Tetragonal Lu2CrO6 from first principles

This crystal was derived from Lu2MoO6 (I-42m) by replacing Mo by Cr.

Method
Our DFT code relaxed the cell in HSE06, with our DFT code's soft PAW datasets, plane waves to 420 eV, Gaussian smearing of 0.02 eV. A copy was also relaxed with r2SCAN (our DFT code), rev-vdW-DF2+U (VASP; U = 3.5 eV on Cr d, U = 4.38 eV on Mo d) and the machine-learned potential PET-MAD-S 1.6.

Computing times, on virtual CPUs of a shared AMD EPYC server
Method | k-points | One run
HSE06 (our DFT code) | 7×7×7 | 59 s on 6 CPUs
r2SCAN (our DFT code) | 7×7×7 | 50 s on 1 CPU
rev-vdW-DF2+U (VASP) | 7×7×7 | not given
r2SCAN+rVV10 (our DFT code) | 7×7×7 | 29 s on 1 CPU
TASK (GPAW) | 7×7×7 | not given
B1WC (VASP) | 4×4×4 | not given
PET-MAD-S 1.6 | n/a | under 1 s on 1 CPU
One run is the wall time to compute the 9-atom cell from scratch, at fixed geometry with those k-points, plus any analysis of its bands, orbitals and charges, which differs between methods.

The properties listed below are for a state with no moment on Cr.

Properties
Property | HSE06 | r2SCAN | rev-vdW-DF2+U | PET-MAD-S 1.6
Band gap (eV) | 3.74 | 2.44 | 2.23 | n/a
Formation energy (eV/atom) | −2.687 | −2.968 | n/a | n/a
Volume per atom (Å³) | 12.92 | 12.81 | 12.97 | 12.77
Bulk modulus (GPa) | n/a | n/a | n/a | 136
Harmonic-mean electron mass (m_e) | n/a | 1.532 | 1.563 | n/a
Harmonic-mean hole mass (m_e) | n/a | 2.20 | 2.16 | n/a

In HSE06 the gap is indirect. mBJ in the program VASP has no result, as it failed a test of convergence. The Bethe-Salpeter method HSE06+BSE in the program VASP has no result, as it failed a test of convergence.

Stability
At 0 K, HSE06 finds no imaginary vibration at the zone centre.

Structure
data_Lu2CrO6
_symmetry_space_group_name_H-M 'I-42m'
_symmetry_Int_Tables_number 121
_cell_length_a 3.998
_cell_length_b 3.998
_cell_length_c 14.553
_cell_angle_alpha 90
_cell_angle_beta 90
_cell_angle_gamma 90
loop_
_atom_site_label
_atom_site_fract_x
_atom_site_fract_y
_atom_site_fract_z
O1 0 0.5 0.25
O2 0.2295 0.2295 0.0668
Cr1 0 0 0
Lu1 0 0 0.3181

Lu has 6 O at 2.23 to 2.27 Å; Cr has 4 O at 1.62 Å.